Relaxed structures: Al3Fe

Biaxial strain was applied to Al3Fe in the (110) plane. Positive strain is tensile. The atoms and the rest of the lattice relaxed, so that the only stress is the imposed one.

Al3Fe (Pm-3m), relaxed in PBE (Quantum ESPRESSO) (doubtful):
{"group": "Pm-3m", "cell": {"a": 3.795}, "sites": [["Al", "3c", 0, 0.5, 0.5], ["Fe", "1a", 0, 0, 0]]}

Al3Fe (Pm-3m), relaxed in rev-vdW-DF2 (VASP) (doubtful):
{"group": "Pm-3m", "cell": {"a": 3.783}, "sites": [["Al", "3c", 0, 0.5, 0.5], ["Fe", "1a", 0, 0, 0]]}

Al3Fe (Pm-3m), -1.2% biaxial strain in the (110) plane, relaxed in PBE (Quantum ESPRESSO) (doubtful):
{"group": "Cmmm", "cell": {"a": 5.303, "b": 5.415, "c": 3.75}, "sites": [["Al", "2b", 0, 0.5, 0], ["Al", "4f", 0.25, 0.25, 0.5], ["Fe", "2a", 0, 0, 0]]}

Al3Fe (Pm-3m), -1.2% biaxial strain in the (110) plane, relaxed in rev-vdW-DF2 (VASP) (doubtful):
{"group": "Cmmm", "cell": {"a": 5.286, "b": 5.397, "c": 3.737}, "sites": [["Al", "2b", 0, 0.5, 0], ["Al", "4f", 0.25, 0.25, 0.5], ["Fe", "2a", 0, 0, 0]]}

Al3Fe (Pm-3m), -2.4% biaxial strain in the (110) plane, relaxed in PBE (Quantum ESPRESSO) (doubtful):
{"group": "Cmmm", "cell": {"a": 5.239, "b": 5.474, "c": 3.704}, "sites": [["Al", "2b", 0, 0.5, 0], ["Al", "4f", 0.25, 0.25, 0.5], ["Fe", "2a", 0, 0, 0]]}

Al3Fe (Pm-3m), -2.4% biaxial strain in the (110) plane, relaxed in rev-vdW-DF2 (VASP) (doubtful):
{"group": "Cmmm", "cell": {"a": 5.221, "b": 5.453, "c": 3.692}, "sites": [["Al", "2b", 0, 0.5, 0], ["Al", "4f", 0.25, 0.25, 0.5], ["Fe", "2a", 0, 0, 0]]}

Al3Fe (Pm-3m), -3.6% biaxial strain in the (110) plane, relaxed in PBE (Quantum ESPRESSO) (doubtful):
{"group": "Cmmm", "cell": {"a": 5.174, "b": 5.541, "c": 3.659}, "sites": [["Al", "2b", 0, 0.5, 0], ["Al", "4f", 0.25, 0.25, 0.5], ["Fe", "2a", 0, 0, 0]]}

Al3Fe (Pm-3m), -3.6% biaxial strain in the (110) plane, relaxed in rev-vdW-DF2 (VASP) (doubtful):
{"group": "Cmmm", "cell": {"a": 5.157, "b": 5.52, "c": 3.647}, "sites": [["Al", "2b", 0, 0.5, 0], ["Al", "4f", 0.25, 0.25, 0.5], ["Fe", "2a", 0, 0, 0]]}

Al3Fe (Pm-3m), -3.6% biaxial strain in the (110) plane, other dimensions held, relaxed in PBE (Quantum ESPRESSO) (doubtful):
{"group": "Cmmm", "cell": {"a": 5.174, "b": 5.367, "c": 3.659}, "sites": [["Al", "2b", 0, 0.5, 0], ["Al", "4f", 0.25, 0.25, 0.5], ["Fe", "2a", 0, 0, 0]]}

Al3Fe (Pm-3m), -3.6% biaxial strain in the (110) plane, other dimensions held, relaxed in rev-vdW-DF2 (VASP) (doubtful):
{"group": "Cmmm", "cell": {"a": 5.157, "b": 5.35, "c": 3.647}, "sites": [["Al", "2b", 0, 0.5, 0], ["Al", "4f", 0.25, 0.25, 0.5], ["Fe", "2a", 0, 0, 0]]}
